Relaxed structures: Tl2GeF6

Films of Tl2GeF6 with (11-20) faces were cut to different thicknesses. Each has the bulk's composition, and bare surfaces. Indices refer to the conventional cell of the ordered crystal (P-3m1). The in-plane lattice was held at the bulk's, and all atoms relaxed.

Tl2GeF6 (P-3m1), relaxed in r2SCAN (VASP):
{"group": "P-3m1", "cell": {"a": 5.841, "c": 4.792}, "sites": [["F", "6i", 0.1483, 0.2966, 0.7867], ["Ge", "1a", 0, 0, 0], ["Tl", "2d", "1/3", "2/3", 0.3026]]}

Tl2GeF6 (P-3m1), relaxed in PBEsol (VASP):
{"group": "P-3m1", "cell": {"a": 5.811, "c": 4.839}, "sites": [["F", "6i", 0.1498, 0.2995, 0.788], ["Ge", "1a", 0, 0, 0], ["Tl", "2d", "1/3", "2/3", 0.2967]]}

The (11-20) surface of Tl2GeF6 (P-3m1), 5.8 Å film, relaxed in r2SCAN (VASP):
18
Lattice="10.1158 0 0 0 4.7915 0 0 0 18.521" pbc="T T F"
F 4.328 1.052 6.958
F 5.787 3.739 6.958
Tl 1.907 1.6 7.653
Tl 8.209 3.191 7.653
Ge 5.058 0 8.195
F 6.6 0.997 8.269
F 3.515 3.795 8.269
F 9.39 1.032 9
F 0.726 3.759 9
F 4.332 1.032 9.521
F 5.784 3.759 9.521
Ge 0 0 10.326
F 1.543 0.997 10.252
F 8.573 3.795 10.252
Tl 6.965 1.6 10.867
Tl 3.151 3.191 10.867
F 9.386 1.052 11.563
F 0.73 3.739 11.563

The (11-20) surface of Tl2GeF6 (P-3m1), 5.8 Å film, relaxed in PBEsol (VASP):
18
Lattice="10.0653 0 0 0 4.8385 0 0 0 18.521" pbc="T T F"
F 4.284 1.051 6.84
F 5.781 3.788 6.84
Tl 1.92 1.542 7.751
Tl 8.145 3.296 7.751
Ge 5.033 0 8.076
F 6.581 1.005 8.155
F 3.485 3.834 8.155
F 9.325 1.031 9.107
F 0.74 3.808 9.107
F 4.293 1.031 9.414
F 5.773 3.808 9.414
Ge 0 0 10.445
F 1.548 1.005 10.366
F 8.517 3.834 10.366
Tl 6.953 1.542 10.77
Tl 3.112 3.296 10.77
F 9.317 1.051 11.68
F 0.748 3.788 11.68

The (11-20) surface of Tl2GeF6 (P-3m1), 8.7 Å film, relaxed in r2SCAN (VASP):
27
Lattice="10.1158 0 0 0 4.7915 0 0 0 21.4257" pbc="T T F"
F 4.257 1.043 6.566
F 5.859 3.748 6.566
Ge 5.058 0 7.75
F 6.57 1.026 7.863
Tl 1.972 1.577 7.853
Tl 8.144 3.215 7.853
F 3.546 3.765 7.863
F 4.298 1.006 9.116
F 5.818 3.786 9.116
F 9.349 1.007 9.412
F 0.767 3.784 9.412
Ge 0 0 10.713
F 1.498 1.046 10.713
Tl 6.693 1.325 10.713
Tl 3.423 3.467 10.713
F 8.618 3.746 10.713
F 9.349 1.007 12.013
F 0.767 3.784 12.013
F 4.298 1.006 12.31
F 5.818 3.786 12.31
F 6.57 1.026 13.563
Tl 1.972 1.577 13.573
Tl 8.144 3.215 13.573
F 3.546 3.765 13.563
Ge 5.058 0 13.676
F 4.257 1.043 14.86
F 5.859 3.748 14.86

The (11-20) surface of Tl2GeF6 (P-3m1), 8.7 Å film, relaxed in PBEsol (VASP):
27
Lattice="10.0653 0 0 0 4.8385 0 0 0 21.4257" pbc="T T F"
F 4.232 1.051 6.565
F 5.833 3.787 6.565
Ge 5.033 0 7.752
F 6.559 1.017 7.87
Tl 1.986 1.601 7.893
Tl 8.079 3.238 7.893
F 3.506 3.821 7.87
F 4.281 1.015 9.131
F 5.784 3.823 9.131
F 9.304 1.016 9.406
F 0.761 3.823 9.406
Ge 0 0 10.713
F 1.514 1.039 10.713
Tl 6.662 1.288 10.713
Tl 3.403 3.55 10.713
F 8.551 3.799 10.713
F 9.304 1.016 12.019
F 0.761 3.823 12.019
F 4.281 1.015 12.295
F 5.784 3.823 12.295
Tl 1.986 1.601 13.533
Tl 8.079 3.238 13.533
F 6.559 1.017 13.556
F 3.506 3.821 13.556
Ge 5.033 0 13.674
F 4.232 1.051 14.86
F 5.833 3.787 14.86

The (11-20) surface of Tl2GeF6 (P-3m1), 11.6 Å film, relaxed in r2SCAN (VASP):
36
Lattice="10.1158 0 0 0 4.7915 0 0 0 24.3304" pbc="T T F"
F 4.292 1.05 6.684
F 5.824 3.742 6.684
Tl 1.974 1.608 7.782
Tl 8.141 3.183 7.782
Ge 5.058 0 7.892
F 6.582 1.008 7.994
F 3.534 3.784 7.994
F 4.307 1.02 9.241
F 9.357 1.024 9.236
F 0.759 3.768 9.236
F 5.808 3.772 9.241
Ge 0 0 10.516
F 1.504 1.027 10.526
F 8.612 3.764 10.526
Tl 6.696 1.386 10.823
Tl 3.42 3.405 10.823
F 9.372 1.014 11.835
F 0.744 3.778 11.835
F 4.314 1.014 12.495
F 5.801 3.778 12.495
Tl 1.638 1.386 13.507
Tl 8.478 3.405 13.507
Ge 5.058 0 13.814
F 6.562 1.027 13.805
F 3.554 3.764 13.805
F 4.299 1.024 15.094
F 9.365 1.02 15.089
F 0.75 3.772 15.089
F 5.817 3.768 15.094
F 1.524 1.008 16.337
F 8.592 3.784 16.337
Ge 0 0 16.439
Tl 7.032 1.608 16.548
Tl 3.083 3.183 16.548
F 9.35 1.05 17.646
F 0.766 3.742 17.646

The (11-20) surface of Tl2GeF6 (P-3m1), 11.6 Å film, relaxed in PBEsol (VASP):
36
Lattice="10.0653 0 0 0 4.8385 0 0 0 24.3304" pbc="T T F"
F 4.263 1.056 6.661
F 5.802 3.782 6.661
Tl 1.99 1.623 7.83
Tl 8.076 3.215 7.83
Ge 5.033 0 7.87
F 6.568 1.002 7.981
F 3.497 3.836 7.981
F 4.289 1.028 9.234
F 9.31 1.03 9.244
F 0.755 3.808 9.244
F 5.776 3.811 9.234
Ge 0 0 10.529
F 1.515 1.025 10.548
F 8.55 3.813 10.548
Tl 6.657 1.353 10.815
Tl 3.408 3.486 10.815
F 9.319 1.018 11.857
F 0.746 3.82 11.857
F 4.286 1.018 12.474
F 5.779 3.82 12.474
Tl 1.625 1.353 13.515
Tl 8.441 3.486 13.515
Ge 5.033 0 13.801
F 6.548 1.025 13.782
F 3.517 3.813 13.782
F 4.278 1.03 15.087
F 9.321 1.028 15.096
F 0.744 3.811 15.096
F 5.788 3.808 15.087
F 1.535 1.002 16.35
F 8.53 3.836 16.35
Ge 0 0 16.461
Tl 7.022 1.623 16.5
Tl 3.043 3.215 16.5
F 9.296 1.056 17.669
F 0.769 3.782 17.669
